Relaxed structures: HfN

One point defect at a time was put into HfN: N vacancy; Hf vacancy. The perfect cell has 32 atoms. Its lattice was held, and the atoms relaxed.

A neutral N vacancy in HfN (Fm-3m), 32-atom cell, relaxed in r2SCAN (VASP):
{"group": "Im-3m", "cell": {"a": 9.022}, "sites": [["Hf", "8c", 0.25, 0.25, 0.25], ["Hf", "12d", 0, 0.25, 0.5], ["Hf", "12e", 0, 0, 0.2455], ["N", "6b", 0, 0, 0.5], ["N", "24h", 0, 0.2533, 0.2533]]}

A neutral Hf vacancy in HfN (Fm-3m), 32-atom cell, relaxed in r2SCAN (VASP):
{"group": "Im-3m", "cell": {"a": 9.022}, "sites": [["Hf", "6b", 0, 0, 0.5], ["Hf", "24h", 0, 0.2458, 0.2458], ["N", "8c", 0.25, 0.25, 0.25], ["N", "12d", 0, 0.25, 0.5], ["N", "12e", 0, 0, 0.2568]]}
